Relaxed structures: Mo4S2SeTe5

One point defect at a time was put into Mo4S2SeTe5: Mo vacancy (site 1 of 4); Mo vacancy (site 2 of 4); Mo vacancy (site 3 of 4). The perfect cell has 36 atoms. Its lattice was held, and the atoms relaxed.

Mo4S2SeTe5 (P3m1), relaxed in r2SCAN+rVV10 (VASP):
{"group": "P3m1", "cell": {"a": 3.42, "c": 27.234}, "sites": [["Mo", "1a", 0, 0, 0.1245], ["Mo", "1a", 0, 0, 0.6151], ["Mo", "1b", "1/3", "2/3", 0.3737], ["Mo", "1b", "1/3", "2/3", 0.8836], ["S", "1a", 0, 0, 0.9369], ["S", "1b", "1/3", "2/3", 0.562], ["Se", "1a", 0, 0, 0.3147], ["Te", "1a", 0, 0, 0.4419], ["Te", "1a", 0, 0, 0.8152], ["Te", "1b", "1/3", "2/3", 0.0568], ["Te", "1b", "1/3", "2/3", 0.1923], ["Te", "1b", "1/3", "2/3", 0.6835]]}

A neutral Mo vacancy (site 1 of 4) in Mo4S2SeTe5 (P3m1), 36-atom cell, relaxed in r2SCAN+rVV10 (VASP):
{"group": "P31m", "cell": {"a": 5.924, "c": 27.234}, "sites": [["Mo", "1a", 0, 0, 0.6272], ["Mo", "2b", "1/3", "2/3", 0.1082], ["Mo", "2b", "1/3", "2/3", 0.6272], ["Mo", "3c", 0, 0.3334, 0.3857], ["Mo", "3c", 0, 0.3335, 0.8768], ["S", "1a", 0, 0, 0.4387], ["S", "2b", "1/3", "2/3", 0.4388], ["S", "3c", 0, 0.3466, 0.0623], ["Se", "3c", 0, 0.3334, 0.6861], ["Te", "1a", 0, 0, 0.3168], ["Te", "1a", 0, 0, 0.809], ["Te", "1a", 0, 0, 0.9446], ["Te", "2b", "1/3", "2/3", 0.317], ["Te", "2b", "1/3", "2/3", 0.8089], ["Te", "2b", "1/3", "2/3", 0.9446], ["Te", "3c", 0, 0.3333, 0.5589], ["Te", "3c", 0, 0.3442, 0.1827]]}

A neutral Mo vacancy (site 1 of 4) in Mo4S2SeTe5 (P3m1), 36-atom cell, relaxed in rev-vdW-DF2 (VASP):
{"group": "P31m", "cell": {"a": 5.908, "c": 26.995}, "sites": [["Mo", "1a", 0, 0, 0.6273], ["Mo", "2b", "1/3", "2/3", 0.1084], ["Mo", "2b", "1/3", "2/3", 0.6273], ["Mo", "3c", 0, 0.3335, 0.3856], ["Mo", "3c", 0, 0.3337, 0.877], ["S", "1a", 0, 0, 0.4394], ["S", "2b", "1/3", "2/3", 0.4396], ["S", "3c", 0, 0.3447, 0.0614], ["Se", "3c", 0, 0.3334, 0.6874], ["Te", "1a", 0, 0, 0.3153], ["Te", "1a", 0, 0, 0.8079], ["Te", "1a", 0, 0, 0.9461], ["Te", "2b", "1/3", "2/3", 0.3155], ["Te", "2b", "1/3", "2/3", 0.8078], ["Te", "2b", "1/3", "2/3", 0.9462], ["Te", "3c", 0, 0.3333, 0.5576], ["Te", "3c", 0, 0.3387, 0.1836]]}

A neutral Mo vacancy (site 2 of 4) in Mo4S2SeTe5 (P3m1), 36-atom cell, relaxed in r2SCAN+rVV10 (VASP):
{"group": "P31m", "cell": {"a": 5.924, "c": 27.234}, "sites": [["Mo", "1a", 0, 0, 0.8747], ["Mo", "2b", "1/3", "2/3", 0.393], ["Mo", "2b", "1/3", "2/3", 0.8747], ["Mo", "3c", 0, 0.6664, 0.6251], ["Mo", "3c", 0, 0.6666, 0.1155], ["S", "1a", 0, 0, 0.0626], ["S", "2b", "1/3", "2/3", 0.0624], ["S", "3c", 0, 0.654, 0.4388], ["Se", "1a", 0, 0, 0.6839], ["Se", "2b", "1/3", "2/3", 0.684], ["Te", "1a", 0, 0, 0.1844], ["Te", "1a", 0, 0, 0.5568], ["Te", "2b", "1/3", "2/3", 0.1842], ["Te", "2b", "1/3", "2/3", 0.5568], ["Te", "3c", 0, 0.655, 0.3185], ["Te", "3c", 0, 0.6667, 0.8069], ["Te", "3c", 0, 0.6667, 0.9426]]}

A neutral Mo vacancy (site 2 of 4) in Mo4S2SeTe5 (P3m1), 36-atom cell, relaxed in rev-vdW-DF2 (VASP):
{"group": "P31m", "cell": {"a": 5.908, "c": 26.995}, "sites": [["Mo", "1a", 0, 0, 0.8747], ["Mo", "2b", "1/3", "2/3", 0.3928], ["Mo", "2b", "1/3", "2/3", 0.8747], ["Mo", "3c", 0, 0.6662, 0.6251], ["Mo", "3c", 0, 0.6665, 0.1154], ["S", "1a", 0, 0, 0.0617], ["S", "2b", "1/3", "2/3", 0.0615], ["S", "3c", 0, 0.656, 0.4397], ["Se", "1a", 0, 0, 0.6851], ["Se", "2b", "1/3", "2/3", 0.6852], ["Te", "1a", 0, 0, 0.1857], ["Te", "1a", 0, 0, 0.5555], ["Te", "2b", "1/3", "2/3", 0.1855], ["Te", "2b", "1/3", "2/3", 0.5555], ["Te", "3c", 0, 0.6603, 0.3175], ["Te", "3c", 0, 0.6667, 0.8056], ["Te", "3c", 0, 0.6667, 0.9439]]}

A neutral Mo vacancy (site 3 of 4) in Mo4S2SeTe5 (P3m1), 36-atom cell, relaxed in r2SCAN+rVV10 (VASP):
{"group": "P31m", "cell": {"a": 5.924, "c": 27.234}, "sites": [["Mo", "1a", 0, 0, 0.115], ["Mo", "2b", "1/3", "2/3", 0.115], ["Mo", "2b", "1/3", "2/3", 0.6342], ["Mo", "3c", 0, 0.3336, 0.3848], ["Mo", "3c", 0, 0.335, 0.8733], ["S", "1a", 0, 0, 0.4382], ["S", "2b", "1/3", "2/3", 0.438], ["S", "3c", 0, 0.3333, 0.0618], ["Se", "3c", 0, 0.337, 0.6878], ["Te", "1a", 0, 0, 0.3163], ["Te", "1a", 0, 0, 0.8061], ["Te", "1a", 0, 0, 0.9408], ["Te", "2b", "1/3", "2/3", 0.3162], ["Te", "2b", "1/3", "2/3", 0.8054], ["Te", "2b", "1/3", "2/3", 0.9413], ["Te", "3c", 0, 0.3333, 0.1835], ["Te", "3c", 0, 0.3377, 0.5612]]}

A neutral Mo vacancy (site 3 of 4) in Mo4S2SeTe5 (P3m1), 36-atom cell, relaxed in rev-vdW-DF2 (VASP):
{"group": "P31m", "cell": {"a": 5.908, "c": 26.995}, "sites": [["Mo", "1a", 0, 0, 0.1152], ["Mo", "2b", "1/3", "2/3", 0.1152], ["Mo", "2b", "1/3", "2/3", 0.634], ["Mo", "3c", 0, 0.3337, 0.3847], ["Mo", "3c", 0, 0.3357, 0.8732], ["S", "1a", 0, 0, 0.4389], ["S", "2b", "1/3", "2/3", 0.4388], ["S", "3c", 0, 0.3333, 0.0611], ["Se", "3c", 0, 0.3335, 0.6891], ["Te", "1a", 0, 0, 0.3148], ["Te", "1a", 0, 0, 0.8048], ["Te", "1a", 0, 0, 0.9419], ["Te", "2b", "1/3", "2/3", 0.3147], ["Te", "2b", "1/3", "2/3", 0.8038], ["Te", "2b", "1/3", "2/3", 0.9425], ["Te", "3c", 0, 0.3318, 0.5603], ["Te", "3c", 0, 0.3333, 0.1851]]}
